Relaxed structures: ZnWO3

A uniaxial stress strained ZnWO3 along [11-20]. Positive strain is tensile. Indices refer to the conventional cell of the ordered crystal (R-3c). The atoms and the rest of the lattice relaxed, so that the only stress is the imposed one.

ZnWO3 (R-3c), +0.5% uniaxial strain along [11-20], relaxed in PBEsol (Quantum ESPRESSO):
{"group": "C2/c", "cell": {"a": 8.813, "b": 5.444, "c": 5.165, "beta": 122.03}, "sites": [["O", "4e", 0, 0.3812, 0.25], ["O", "8f", 0.1845, 0.065, 0.1188], ["W", "4d", 0.25, 0.25, 0.5], ["Zn", "4e", 0, 0.2505, 0.75]]}

ZnWO3 (R-3c), +1% uniaxial strain along [11-20], relaxed in PBEsol (Quantum ESPRESSO):
{"group": "C2/c", "cell": {"a": 8.791, "b": 5.471, "c": 5.15, "beta": 121.9}, "sites": [["O", "4e", 0, 0.3812, 0.25], ["O", "8f", 0.1846, 0.0644, 0.1188], ["W", "4d", 0.25, 0.25, 0.5], ["Zn", "4e", 0, 0.2509, 0.75]]}

ZnWO3 (R-3c), +1.5% uniaxial strain along [11-20], relaxed in PBEsol (Quantum ESPRESSO):
{"group": "C2/c", "cell": {"a": 8.765, "b": 5.498, "c": 5.132, "beta": 121.74}, "sites": [["O", "4e", 0, 0.3815, 0.25], ["O", "8f", 0.1846, 0.0639, 0.1185], ["W", "4d", 0.25, 0.25, 0.5], ["Zn", "4e", 0, 0.2512, 0.75]]}

ZnWO3 (R-3c), +1.5% uniaxial strain along [11-20], other dimensions held, relaxed in PBEsol (Quantum ESPRESSO):
{"group": "C2/c", "cell": {"a": 8.837, "b": 5.498, "c": 5.183, "beta": 122.16}, "sites": [["O", "4e", 0, 0.3807, 0.25], ["O", "8f", 0.1852, 0.0636, 0.1202], ["W", "4d", 0.25, 0.25, 0.5], ["Zn", "4e", 0, 0.2506, 0.75]]}
